Relaxed structures: GeSi2C3

In GeSi2C3, every Ge atom was replaced by Ti, Sn, Hf or Ta. Each began in the structure of GeSi2C3, and the atoms and the lattice relaxed within its symmetry.

GeSi2C3 (P3m1), unstable to distortion according to a learned potential, relaxed in rev-vdW-DF2 (VASP):
{"group": "P3m1", "cell": {"a": 2.777, "c": 10.473}, "sites": [["C", "1a", 0, 0, 0.2862], ["C", "1a", 0, 0, 0.4322], ["C", "1b", "1/3", "2/3", 0.2384], ["Ge", "1b", "1/3", "2/3", 0.0407], ["Si", "1c", "2/3", "1/3", 0.5126], ["Si", "1c", "2/3", "1/3", 0.74]]}

TiSi2C3 (P3m1), unstable to distortion according to a learned potential, relaxed in rev-vdW-DF2 (VASP):
{"group": "P3m1", "cell": {"a": 2.836, "c": 9.382}, "sites": [["C", "1a", 0, 0, 0.2791], ["C", "1a", 0, 0, 0.4455], ["C", "1b", "1/3", "2/3", 0.2261], ["Si", "1c", "2/3", "1/3", 0.5243], ["Si", "1c", "2/3", "1/3", 0.7759], ["Ti", "1b", "1/3", "2/3", 0.9992]]}

HfSi2C3 (P3m1), unstable to distortion according to a learned potential, relaxed in rev-vdW-DF2 (VASP):
{"group": "P3m1", "cell": {"a": 2.9, "c": 9.624}, "sites": [["C", "1a", 0, 0, 0.2855], ["C", "1a", 0, 0, 0.4477], ["C", "1b", "1/3", "2/3", 0.2324], ["Hf", "1b", "1/3", "2/3", 0.9981], ["Si", "1c", "2/3", "1/3", 0.5207], ["Si", "1c", "2/3", "1/3", 0.7656]]}
